Relaxed structures: LuNiSb

In LuNiSb, every Ni atom was replaced by Pd or Pt. Each began in the structure of LuNiSb, and the atoms and the lattice relaxed within its symmetry.

LuPtSb (F-43m), held on the lattice of LuNiSb, relaxed in PBEsol (VASP):
{"group": "F-43m", "cell": {"a": 6.184}, "sites": [["Lu", "4b", 0, 0, 0.5], ["Pt", "4c", 0.25, 0.25, 0.25], ["Sb", "4a", 0, 0, 0]]}

LuPtSb (F-43m), held on the lattice of LuNiSb, relaxed in LDA (GPAW):
{"group": "F-43m", "cell": {"a": 6.106}, "sites": [["Lu", "4b", 0, 0, 0.5], ["Pt", "4c", 0.25, 0.25, 0.25], ["Sb", "4a", 0, 0, 0]]}
